Relaxed structures: K2S

One point defect at a time was put into K2S: K vacancy; K interstitial; Li interstitial. The perfect cell has 24 atoms. Its lattice was held, and the atoms relaxed.

A neutral K vacancy in K2S (Fm-3m), 24-atom cell, spin-polarized, relaxed in PBEsol (VASP):
{"group": "F-43m", "cell": {"a": 14.687}, "sites": [["K", "4a", 0, 0, 0], ["K", "4b", 0, 0, 0.5], ["K", "4c", 0.25, 0.25, 0.25], ["K", "24f", 0, 0, 0.2493], ["K", "24g", 0.0122, 0.25, 0.75], ["S", "16e", 0.1201, 0.1201, 0.6201], ["S", "16e", 0.1245, 0.1245, 0.1245]]}

A neutral K interstitial in K2S (Fm-3m), 24-atom cell, spin-polarized, relaxed in PBEsol (VASP):
{"group": "Fm-3m", "cell": {"a": 14.687}, "sites": [["K", "4b", 0, 0, 0.5], ["K", "32f", 0.1227, 0.1227, 0.1227], ["K", "32f", 0.132, 0.132, 0.368], ["S", "8c", 0.25, 0.25, 0.25], ["S", "24e", 0, 0, 0.2607]]}

A neutral Li interstitial in K2S (Fm-3m), 24-atom cell, spin-polarized, relaxed in PBEsol (VASP):
25
Lattice="0 7.3433 7.3433 7.3433 0 7.3433 7.3433 7.3433 0" pbc="T T T"
K 1.88 1.728 1.784
K 5.537 5.521 1.85
S 0.141 3.534 3.521
S 3.724 7.306 3.703
S 7.203 3.714 3.799
K 1.825 5.355 5.239
Li 5.628 4.691 5.332
K 5.76 9.127 5.253
K 5.584 1.507 5.424
K 9.361 9.107 5.406
K 9.137 5.524 5.474
S 4.014 3.853 6.989
K 4.041 7.074 6.97
S 3.764 10.777 7.241
S 0.214 7.168 7.251
S 7.316 7.326 7.299
K 9.33 5.393 9.026
K 12.947 9.105 8.992
K 9.245 9.012 9.116
K 5.773 5.355 9.173
K 5.618 9.239 9.213
K 9.174 12.621 9.177
S 3.754 7.167 10.792
K 9.139 9.238 12.73
K 12.874 12.66 12.807
